Relaxed structures: TiIrAl5

In TiIrAl5, one Ir atom in 4 was replaced by Ru or Ag. All runs used one cell of 28 atoms, in which the atoms and the lattice relaxed.

TiIrAl5 (P4/mmm), relaxed in r2SCAN+SOC:
{"group": "P4/mmm", "cell": {"a": 4.141, "c": 6.588}, "sites": [["Al", "1c", 0.5, 0.5, 0], ["Al", "4i", 0, 0.5, 0.2902], ["Ir", "1b", 0, 0, 0.5], ["Ti", "1a", 0, 0, 0]]}

TiIrAl5 (P4/mmm), relaxed in HSE06:
{"group": "P4/mmm", "cell": {"a": 4.134, "c": 6.598}, "sites": [["Al", "1c", 0.5, 0.5, 0], ["Al", "4i", 0, 0.5, 0.2908], ["Ir", "1b", 0, 0, 0.5], ["Ti", "1a", 0, 0, 0]]}

TiIrAl5 (P4/mmm), relaxed in HISS:
{"group": "P4/mmm", "cell": {"a": 4.121, "c": 6.577}, "sites": [["Al", "1c", 0.5, 0.5, 0], ["Al", "4i", 0, 0.5, 0.291], ["Ir", "1b", 0, 0, 0.5], ["Ti", "1a", 0, 0, 0]]}

Ru substituting for Ir in TiIrAl5 (P4/mmm), 1 in 4, relaxed in r2SCAN:
{"group": "I4/mmm", "cell": {"a": 8.269, "c": 13.199}, "sites": [["Al", "8f", 0.25, 0.25, 0.25], ["Al", "16n", 0, 0.2479, 0.1041], ["Al", "16n", 0, 0.2503, 0.395], ["Ir", "2b", 0, 0, 0.5], ["Ir", "4c", 0, 0.5, 0], ["Ru", "2a", 0, 0, 0], ["Ti", "4d", 0, 0.5, 0.25], ["Ti", "4e", 0, 0, 0.2505]]}

Ru substituting for Ir in TiIrAl5 (P4/mmm), 1 in 4, relaxed in PBEsol:
{"group": "I4/mmm", "cell": {"a": 8.252, "c": 13.178}, "sites": [["Al", "8f", 0.25, 0.25, 0.25], ["Al", "16n", 0, 0.2478, 0.1045], ["Al", "16n", 0, 0.2503, 0.3946], ["Ir", "2b", 0, 0, 0.5], ["Ir", "4c", 0, 0.5, 0], ["Ru", "2a", 0, 0, 0], ["Ti", "4d", 0, 0.5, 0.25], ["Ti", "4e", 0, 0, 0.2505]]}

Ru substituting for Ir in TiIrAl5 (P4/mmm), 1 in 4, relaxed in r2SCAN+SOC:
{"group": "I4/mmm", "cell": {"a": 8.269, "c": 13.194}, "sites": [["Al", "8f", 0.25, 0.25, 0.25], ["Al", "16n", 0, 0.2479, 0.1041], ["Al", "16n", 0, 0.2503, 0.3951], ["Ir", "2b", 0, 0, 0.5], ["Ir", "4c", 0, 0.5, 0], ["Ru", "2a", 0, 0, 0], ["Ti", "4d", 0, 0.5, 0.25], ["Ti", "4e", 0, 0, 0.2504]]}

Ru substituting for Ir in TiIrAl5 (P4/mmm), 1 in 4, relaxed in HSE06:
{"group": "I4/mmm", "cell": {"a": 8.249, "c": 13.223}, "sites": [["Al", "8f", 0.25, 0.25, 0.25], ["Al", "16n", 0, 0.2475, 0.1036], ["Al", "16n", 0, 0.2504, 0.3954], ["Ir", "2b", 0, 0, 0.5], ["Ir", "4c", 0, 0.5, 0], ["Ru", "2a", 0, 0, 0], ["Ti", "4d", 0, 0.5, 0.25], ["Ti", "4e", 0, 0, 0.2506]]}

Ru substituting for Ir in TiIrAl5 (P4/mmm), 1 in 4, relaxed in HISS:
{"group": "I4/mmm", "cell": {"a": 8.224, "c": 13.176}, "sites": [["Al", "8f", 0.25, 0.25, 0.25], ["Al", "16n", 0, 0.2475, 0.1035], ["Al", "16n", 0, 0.2504, 0.3955], ["Ir", "2b", 0, 0, 0.5], ["Ir", "4c", 0, 0.5, 0], ["Ru", "2a", 0, 0, 0], ["Ti", "4d", 0, 0.5, 0.25], ["Ti", "4e", 0, 0, 0.2507]]}

Ag substituting for Ir in TiIrAl5 (P4/mmm), 1 in 4, relaxed in r2SCAN:
{"group": "I4/mmm", "cell": {"a": 8.323, "c": 13.179}, "sites": [["Ag", "2a", 0, 0, 0], ["Al", "8f", 0.25, 0.25, 0.25], ["Al", "16n", 0, 0.2494, 0.3946], ["Al", "16n", 0, 0.2559, 0.1089], ["Ir", "2b", 0, 0, 0.5], ["Ir", "4c", 0, 0.5, 0], ["Ti", "4d", 0, 0.5, 0.25], ["Ti", "4e", 0, 0, 0.2483]]}

Ag substituting for Ir in TiIrAl5 (P4/mmm), 1 in 4, relaxed in PBEsol:
{"group": "I4/mmm", "cell": {"a": 8.314, "c": 13.133}, "sites": [["Ag", "2a", 0, 0, 0], ["Al", "8f", 0.25, 0.25, 0.25], ["Al", "16n", 0, 0.2495, 0.3942], ["Al", "16n", 0, 0.2555, 0.1091], ["Ir", "2b", 0, 0, 0.5], ["Ir", "4c", 0, 0.5, 0], ["Ti", "4d", 0, 0.5, 0.25], ["Ti", "4e", 0, 0, 0.2486]]}

Ag substituting for Ir in TiIrAl5 (P4/mmm), 1 in 4, relaxed in r2SCAN+SOC:
{"group": "I4/mmm", "cell": {"a": 8.323, "c": 13.176}, "sites": [["Ag", "2a", 0, 0, 0], ["Al", "8f", 0.25, 0.25, 0.25], ["Al", "16n", 0, 0.2494, 0.3947], ["Al", "16n", 0, 0.256, 0.1088], ["Ir", "2b", 0, 0, 0.5], ["Ir", "4c", 0, 0.5, 0], ["Ti", "4d", 0, 0.5, 0.25], ["Ti", "4e", 0, 0, 0.2483]]}

Ag substituting for Ir in TiIrAl5 (P4/mmm), 1 in 4, relaxed in HSE06:
{"group": "I4/mmm", "cell": {"a": 8.314, "c": 13.196}, "sites": [["Ag", "2a", 0, 0, 0], ["Al", "8f", 0.25, 0.25, 0.25], ["Al", "16n", 0, 0.2493, 0.3951], ["Al", "16n", 0, 0.2565, 0.1086], ["Ir", "2b", 0, 0, 0.5], ["Ir", "4c", 0, 0.5, 0], ["Ti", "4d", 0, 0.5, 0.25], ["Ti", "4e", 0, 0, 0.2478]]}

Ag substituting for Ir in TiIrAl5 (P4/mmm), 1 in 4, relaxed in HISS:
{"group": "I4/mmm", "cell": {"a": 8.291, "c": 13.15}, "sites": [["Ag", "2a", 0, 0, 0], ["Al", "8f", 0.25, 0.25, 0.25], ["Al", "16n", 0, 0.2492, 0.3953], ["Al", "16n", 0, 0.257, 0.1086], ["Ir", "2b", 0, 0, 0.5], ["Ir", "4c", 0, 0.5, 0], ["Ti", "4d", 0, 0.5, 0.25], ["Ti", "4e", 0, 0, 0.2475]]}
